Relaxed structures: CrNi2Al3

Biaxial strain was applied to CrNi2Al3 in the (001) plane. Positive strain is tensile. The atoms and the rest of the lattice relaxed, so that the only stress is the imposed one.

CrNi2Al3 (P4/mmm), -2% biaxial strain in the (001) plane, spin-polarized, not the ground state, relaxed in r2SCAN (VASP):
{"group": "P4/mmm", "cell": {"a": 2.83, "c": 9.242}, "sites": [["Al", "1d", 0.5, 0.5, 0.5], ["Al", "2h", 0.5, 0.5, 0.1844], ["Cr", "1a", 0, 0, 0], ["Ni", "2g", 0, 0, 0.3426]]}

CrNi2Al3 (P4/mmm), -2% biaxial strain in the (001) plane, spin-polarized, not the ground state, relaxed in PBEsol (VASP):
{"group": "P4/mmm", "cell": {"a": 2.791, "c": 9.331}, "sites": [["Al", "1d", 0.5, 0.5, 0.5], ["Al", "2h", 0.5, 0.5, 0.1803], ["Cr", "1a", 0, 0, 0], ["Ni", "2g", 0, 0, 0.3403]]}

CrNi2Al3 (P4/mmm), -1% biaxial strain in the (001) plane, spin-polarized, not the ground state, relaxed in r2SCAN (VASP):
{"group": "P4/mmm", "cell": {"a": 2.859, "c": 9.113}, "sites": [["Al", "1d", 0.5, 0.5, 0.5], ["Al", "2h", 0.5, 0.5, 0.1839], ["Cr", "1a", 0, 0, 0], ["Ni", "2g", 0, 0, 0.3423]]}

CrNi2Al3 (P4/mmm), -1% biaxial strain in the (001) plane, spin-polarized, not the ground state, relaxed in PBEsol (VASP):
{"group": "P4/mmm", "cell": {"a": 2.819, "c": 9.195}, "sites": [["Al", "1d", 0.5, 0.5, 0.5], ["Al", "2h", 0.5, 0.5, 0.1801], ["Cr", "1a", 0, 0, 0], ["Ni", "2g", 0, 0, 0.3406]]}

CrNi2Al3 (P4/mmm), +1% biaxial strain in the (001) plane, spin-polarized, not the ground state, relaxed in r2SCAN (VASP):
{"group": "P4/mmm", "cell": {"a": 2.917, "c": 8.838}, "sites": [["Al", "1d", 0.5, 0.5, 0.5], ["Al", "2h", 0.5, 0.5, 0.1826], ["Cr", "1a", 0, 0, 0], ["Ni", "2g", 0, 0, 0.3417]]}

CrNi2Al3 (P4/mmm), +1% biaxial strain in the (001) plane, spin-polarized, not the ground state, relaxed in PBEsol (VASP):
{"group": "P4/mmm", "cell": {"a": 2.876, "c": 8.915}, "sites": [["Al", "1d", 0.5, 0.5, 0.5], ["Al", "2h", 0.5, 0.5, 0.1791], ["Cr", "1a", 0, 0, 0], ["Ni", "2g", 0, 0, 0.3409]]}

CrNi2Al3 (P4/mmm), +2% biaxial strain in the (001) plane, spin-polarized, not the ground state, relaxed in r2SCAN (VASP):
{"group": "P4/mmm", "cell": {"a": 2.946, "c": 8.703}, "sites": [["Al", "1d", 0.5, 0.5, 0.5], ["Al", "2h", 0.5, 0.5, 0.1817], ["Cr", "1a", 0, 0, 0], ["Ni", "2g", 0, 0, 0.3416]]}

CrNi2Al3 (P4/mmm), +2% biaxial strain in the (001) plane, spin-polarized, not the ground state, relaxed in PBEsol (VASP):
{"group": "P4/mmm", "cell": {"a": 2.905, "c": 8.777}, "sites": [["Al", "1d", 0.5, 0.5, 0.5], ["Al", "2h", 0.5, 0.5, 0.1785], ["Cr", "1a", 0, 0, 0], ["Ni", "2g", 0, 0, 0.3411]]}

CrNi2Al3 (P4/mmm), +2% biaxial strain in the (001) plane, other dimensions held, spin-polarized, not the ground state, relaxed in r2SCAN (VASP):
{"group": "P4/mmm", "cell": {"a": 2.946, "c": 8.983}, "sites": [["Al", "1d", 0.5, 0.5, 0.5], ["Al", "2h", 0.5, 0.5, 0.1848], ["Cr", "1a", 0, 0, 0], ["Ni", "2g", 0, 0, 0.3424]]}

CrNi2Al3 (P4/mmm), +2% biaxial strain in the (001) plane, other dimensions held, spin-polarized, not the ground state, relaxed in PBEsol (VASP):
{"group": "P4/mmm", "cell": {"a": 2.905, "c": 9.06}, "sites": [["Al", "1d", 0.5, 0.5, 0.5], ["Al", "2h", 0.5, 0.5, 0.1799], ["Cr", "1a", 0, 0, 0], ["Ni", "2g", 0, 0, 0.3413]]}
